Relaxed structures: Ba2CuGe2O7

In Ba2CuGe2O7, one O atom in 28 (next to 2 Ge) was replaced by N, F or P. All runs used one cell of 48 atoms, in which the atoms and the lattice relaxed.

Ba2CuGe2O7 (P-421m), spin-polarized, relaxed in r2SCAN+rVV10:
{"group": "P-42_1m", "cell": {"a": 8.488, "c": 5.38}, "sites": [["Ba", "4e", 0.1663, 0.6663, 0.4931], ["Cu", "2a", 0, 0, 0], ["Ge", "4e", 0.1386, 0.3614, 0.9772], ["O", "2c", 0, 0.5, 0.8492], ["O", "4e", 0.1333, 0.3667, 0.2973], ["O", "8f", 0.0814, 0.1853, 0.8338]]}

N substituting for O (next to 2 Ge) in Ba2CuGe2O7 (P-421m), 1 in 28, spin-polarized, relaxed in r2SCAN:
{"group": "Imm2", "cell": {"a": 12.025, "b": 12.041, "c": 10.894}, "sites": [["Ba", "4c", 0.1657, 0, 0.9952], ["Ba", "4c", 0.1665, 0, 0.4924], ["Ba", "4d", 0, 0.3333, 0.5043], ["Ba", "4d", 0, 0.3342, 0.0041], ["Cu", "8e", 0.2498, 0.2498, 0.2504], ["Ge", "4c", 0.1385, 0.5, 0.7604], ["Ge", "4c", 0.1387, 0.5, 0.2614], ["Ge", "4d", 0, 0.1377, 0.7408], ["Ge", "4d", 0, 0.1388, 0.2377], ["N", "2a", 0, 0, 0.6702], ["O", "2a", 0, 0, 0.1749], ["O", "2b", 0, 0.5, 0.3249], ["O", "2b", 0, 0.5, 0.8243], ["O", "4c", 0.1337, 0.5, 0.6022], ["O", "4c", 0.1344, 0.5, 0.1032], ["O", "4d", 0, 0.1345, 0.3959], ["O", "4d", 0, 0.1367, 0.9], ["O", "8e", 0.1165, 0.201, 0.6708], ["O", "8e", 0.1166, 0.1984, 0.1673], ["O", "8e", 0.1981, 0.3835, 0.3324], ["O", "8e", 0.1987, 0.384, 0.8316]]}

N substituting for O (next to 2 Ge) in Ba2CuGe2O7 (P-421m), 1 in 28, spin-polarized, relaxed in PBEsol:
{"group": "Imm2", "cell": {"a": 11.936, "b": 11.977, "c": 10.841}, "sites": [["Ba", "4c", 0.1639, 0, 0.9924], ["Ba", "4c", 0.1643, 0, 0.4969], ["Ba", "4d", 0, 0.3338, 0.0021], ["Ba", "4d", 0, 0.3339, 0.5068], ["Cu", "8e", 0.2493, 0.2507, 0.7501], ["Ge", "4c", 0.1391, 0.5, 0.2607], ["Ge", "4c", 0.1401, 0.5, 0.7607], ["Ge", "4d", 0, 0.1347, 0.739], ["Ge", "4d", 0, 0.1397, 0.2381], ["N", "2a", 0, 0, 0.6665], ["O", "2a", 0, 0, 0.1727], ["O", "2b", 0, 0.5, 0.3282], ["O", "2b", 0, 0.5, 0.826], ["O", "4c", 0.1334, 0.5, 0.1012], ["O", "4c", 0.1354, 0.5, 0.6012], ["O", "4d", 0, 0.1353, 0.3976], ["O", "4d", 0, 0.1366, 0.9008], ["O", "8e", 0.1153, 0.2081, 0.6699], ["O", "8e", 0.1171, 0.2009, 0.1653], ["O", "8e", 0.2008, 0.383, 0.333], ["O", "8e", 0.2014, 0.3836, 0.8346]]}

N substituting for O (next to 2 Ge) in Ba2CuGe2O7 (P-421m), 1 in 28, spin-polarized, relaxed in r2SCAN+rVV10:
{"group": "Imm2", "cell": {"a": 11.984, "b": 12.002, "c": 10.817}, "sites": [["Ba", "4c", 0.1654, 0, 0.9955], ["Ba", "4c", 0.1662, 0, 0.4933], ["Ba", "4d", 0, 0.3335, 0.504], ["Ba", "4d", 0, 0.3345, 0.0036], ["Cu", "8e", 0.2498, 0.2498, 0.2505], ["Ge", "4c", 0.1387, 0.5, 0.7604], ["Ge", "4c", 0.1389, 0.5, 0.2615], ["Ge", "4d", 0, 0.1377, 0.7406], ["Ge", "4d", 0, 0.1391, 0.2377], ["N", "2a", 0, 0, 0.67], ["O", "2a", 0, 0, 0.1747], ["O", "2b", 0, 0.5, 0.3252], ["O", "2b", 0, 0.5, 0.8244], ["O", "4c", 0.1338, 0.5, 0.6013], ["O", "4c", 0.1343, 0.5, 0.1023], ["O", "4d", 0, 0.1345, 0.3969], ["O", "4d", 0, 0.1367, 0.9009], ["O", "8e", 0.1167, 0.2012, 0.6699], ["O", "8e", 0.1169, 0.1984, 0.1664], ["O", "8e", 0.1981, 0.3832, 0.3332], ["O", "8e", 0.1986, 0.3837, 0.8325]]}

F substituting for O (next to 2 Ge) in Ba2CuGe2O7 (P-421m), 1 in 28, spin-polarized, relaxed in r2SCAN:
{"group": "Imm2", "cell": {"a": 12.054, "b": 12.063, "c": 10.895}, "sites": [["Ba", "4c", 0.1644, 0.5, 0.991], ["Ba", "4c", 0.1657, 0.5, 0.502], ["Ba", "4d", 0, 0.1687, 0.0088], ["Ba", "4d", 0, 0.1688, 0.5016], ["Cu", "8e", 0.2492, 0.2466, 0.2447], ["F", "2a", 0, 0, 0.8227], ["Ge", "4c", 0.1382, 0, 0.265], ["Ge", "4c", 0.1542, 0, 0.7612], ["Ge", "4d", 0, 0.3605, 0.7361], ["Ge", "4d", 0, 0.3627, 0.237], ["O", "2a", 0, 0, 0.3285], ["O", "2b", 0, 0.5, 0.1722], ["O", "2b", 0, 0.5, 0.6762], ["O", "4c", 0.1327, 0, 0.1064], ["O", "4c", 0.1346, 0, 0.6065], ["O", "4d", 0, 0.3646, 0.8945], ["O", "4d", 0, 0.3679, 0.3954], ["O", "8e", 0.1161, 0.304, 0.1651], ["O", "8e", 0.1161, 0.3039, 0.6629], ["O", "8e", 0.1938, 0.118, 0.8383], ["O", "8e", 0.197, 0.1162, 0.3363]]}

F substituting for O (next to 2 Ge) in Ba2CuGe2O7 (P-421m), 1 in 28, spin-polarized, relaxed in PBEsol:
{"group": "Imm2", "cell": {"a": 12.014, "b": 12.016, "c": 10.818}, "sites": [["Ba", "4c", 0.1642, 0.5, 0.9906], ["Ba", "4c", 0.1655, 0.5, 0.5018], ["Ba", "4d", 0, 0.1687, 0.0095], ["Ba", "4d", 0, 0.1687, 0.5021], ["Cu", "8e", 0.2493, 0.2469, 0.2451], ["F", "2a", 0, 0, 0.8251], ["Ge", "4c", 0.1387, 0, 0.2645], ["Ge", "4c", 0.1551, 0, 0.7606], ["Ge", "4d", 0, 0.3598, 0.7364], ["Ge", "4d", 0, 0.3621, 0.2375], ["O", "2a", 0, 0, 0.3309], ["O", "2b", 0, 0.5, 0.1698], ["O", "2b", 0, 0.5, 0.6737], ["O", "4c", 0.1322, 0, 0.1041], ["O", "4c", 0.1345, 0, 0.604], ["O", "4d", 0, 0.365, 0.8967], ["O", "4d", 0, 0.3682, 0.3977], ["O", "8e", 0.1164, 0.3024, 0.1639], ["O", "8e", 0.1166, 0.3025, 0.6616], ["O", "8e", 0.1957, 0.1186, 0.8392], ["O", "8e", 0.1984, 0.1167, 0.3375]]}

F substituting for O (next to 2 Ge) in Ba2CuGe2O7 (P-421m), 1 in 28, spin-polarized, relaxed in r2SCAN+rVV10:
{"group": "Imm2", "cell": {"a": 12.012, "b": 12.015, "c": 10.824}, "sites": [["Ba", "4c", 0.1642, 0.5, 0.9916], ["Ba", "4c", 0.1655, 0.5, 0.5022], ["Ba", "4d", 0, 0.1682, 0.0082], ["Ba", "4d", 0, 0.1685, 0.5013], ["Cu", "8e", 0.2492, 0.2467, 0.2445], ["F", "2a", 0, 0, 0.8229], ["Ge", "4c", 0.1385, 0, 0.265], ["Ge", "4c", 0.1543, 0, 0.7614], ["Ge", "4d", 0, 0.3601, 0.7362], ["Ge", "4d", 0, 0.3624, 0.237], ["O", "2a", 0, 0, 0.3285], ["O", "2b", 0, 0.5, 0.172], ["O", "2b", 0, 0.5, 0.6763], ["O", "4c", 0.1328, 0, 0.1056], ["O", "4c", 0.1344, 0, 0.6058], ["O", "4d", 0, 0.3644, 0.8954], ["O", "4d", 0, 0.3679, 0.3962], ["O", "8e", 0.1164, 0.3038, 0.662], ["O", "8e", 0.1164, 0.3041, 0.1642], ["O", "8e", 0.1935, 0.1184, 0.8392], ["O", "8e", 0.197, 0.1166, 0.3372]]}

P substituting for O (next to 2 Ge) in Ba2CuGe2O7 (P-421m), 1 in 28, spin-polarized, relaxed in r2SCAN:
48
Lattice="8.4627 0.1485 5.3665 0 8.6112 5.5962 -8.6112 0 5.5962" pbc="T T T"
Ba 2.906 1.404 2.787
Ba -1.408 2.893 2.831
O 1.08 3.23 3.877
O 4.592 2.684 4.607
O -1.802 0.55 4.664
O -3.412 2.88 4.721
O -4.553 0.252 4.788
Cu -0.07 0.123 5.41
Ge -3.21 1.301 5.425
Ge 5.475 1.432 5.488
Ge 1.021 3.29 5.598
Ge -1.361 5.671 5.555
O -0.171 4.482 6.268
O 0.451 1.798 6.358
O 2.512 3.859 6.358
O -2.872 5.254 6.355
O -0.944 7.182 6.355
O -7.564 1.411 6.517
O -5.712 3.263 6.517
O -3.15 1.188 7.155
O 5.227 1.451 7.213
O 3.123 7.46 7.155
Ba 2.691 1.62 8.046
Ba -1.487 2.949 8.275
Ba 1.361 5.797 8.275
Ba -7.194 5.718 8.427
Ba -2.955 7.266 8.369
O 7.238 5.683 9.196
O -1.126 5.436 9.28
O 1.095 3.216 9.381
O 1.626 8.329 10.203
O -4.851 6.112 10.261
O -7.181 7.723 10.317
P 4.928 7.994 10.26
O -1.453 1.619 10.624
O 2.691 5.763 10.624
Cu -0.138 0.243 11.015
Cu -4.424 4.381 11.006
Cu 4.067 4.449 11.015
Ge -1.078 5.388 11.002
Ge -5.602 7.52 11.021
Ge 1.215 3.095 11.104
Ge 2.878 7.447 11.084
O -2.613 4.87 11.716
O -0.56 6.924 11.716
O 0.046 4.265 11.829
O 2.86 7.694 12.809
Ba -2.822 7.132 13.069

P substituting for O (next to 2 Ge) in Ba2CuGe2O7 (P-421m), 1 in 28, spin-polarized, relaxed in PBEsol (doubtful):
48
Lattice="8.425 0.1558 5.3284 0.0147 8.5661 5.5461 -8.5661 -0.0147 5.5461" pbc="T T T"
Ba 2.908 1.387 2.771
Ba -1.399 2.883 2.789
O 1.071 3.224 3.807
O -1.83 0.463 4.645
O 4.528 2.649 4.608
O -4.612 0.326 4.741
O -3.294 2.907 4.712
Cu -0.073 0.111 5.363
Ge -3.207 1.299 5.4
Ge 5.46 1.402 5.464
Ge 1.002 3.294 5.534
Ge -1.372 5.667 5.466
O -0.193 4.488 6.232
O 0.417 1.801 6.308
O 2.494 3.878 6.308
O -2.906 5.299 6.271
O -1.004 7.201 6.271
O -7.466 1.339 6.43
O -5.625 3.18 6.43
O -3.139 1.171 7.138
O 3.124 7.434 7.138
O 5.213 1.43 7.202
Ba 2.681 1.614 7.907
Ba -1.45 2.912 8.204
Ba 1.384 5.745 8.204
Ba -7.154 5.679 8.335
Ba -2.941 7.236 8.309
O 7.219 5.657 9.068
O -1.095 5.39 9.17
O 1.107 3.188 9.254
O -4.734 6.11 10.192
P 4.971 7.905 10.189
O 1.661 8.333 10.154
O -7.178 7.574 10.258
O -1.415 1.647 10.556
O 2.649 5.71 10.556
Cu -0.14 0.233 10.914
Cu -4.382 4.354 10.909
Cu 4.062 4.435 10.914
Ge -1.041 5.336 10.9
Ge -5.57 7.488 10.946
Ge 1.247 3.048 10.983
Ge 2.908 7.401 11.01
O -2.576 4.803 11.632
O -0.508 6.871 11.632
O 0.084 4.212 11.749
O 2.879 7.648 12.748
Ba -2.794 7.09 12.923

P substituting for O (next to 2 Ge) in Ba2CuGe2O7 (P-421m), 1 in 28, spin-polarized, relaxed in r2SCAN+rVV10:
48
Lattice="8.4303 0.1554 5.3194 0.003 8.5828 5.5541 -8.5828 -0.003 5.5541" pbc="T T T"
Ba 2.903 1.394 2.771
Ba -1.391 2.87 2.796
O 1.084 3.213 3.828
O -1.819 0.513 4.641
O 4.567 2.681 4.563
O -3.368 2.888 4.686
O -4.574 0.286 4.759
Cu -0.077 0.117 5.371
Ge -3.21 1.305 5.391
Ge 5.451 1.431 5.442
Ge 1.014 3.284 5.547
Ge -1.361 5.658 5.506
O -0.175 4.472 6.219
O 0.431 1.797 6.305
O 2.501 3.866 6.305
O -2.868 5.244 6.316
O -0.947 7.165 6.316
O -7.516 1.381 6.453
O -5.67 3.228 6.453
O -3.148 1.186 7.118
O 3.112 7.446 7.118
O 5.194 1.448 7.166
Ba 2.669 1.628 7.968
Ba -1.498 2.954 8.201
Ba 1.343 5.796 8.201
Ba -7.155 5.686 8.35
Ba -2.951 7.249 8.317
O 7.215 5.669 9.103
O -1.127 5.425 9.196
O 1.078 3.22 9.284
O 1.62 8.314 10.117
O -4.798 6.114 10.196
O -7.173 7.662 10.24
P 4.927 7.957 10.179
O -1.446 1.639 10.561
O 2.659 5.744 10.561
Cu -0.149 0.243 10.915
Cu -4.402 4.372 10.925
Cu 4.054 4.447 10.915
Ge -1.063 5.36 10.915
Ge -5.59 7.505 10.945
Ge 1.22 3.077 11.003
Ge 2.869 7.43 10.997
O -2.592 4.83 11.63
O -0.532 6.89 11.63
O 0.058 4.239 11.742
O 2.852 7.686 12.72
Ba -2.812 7.11 12.945
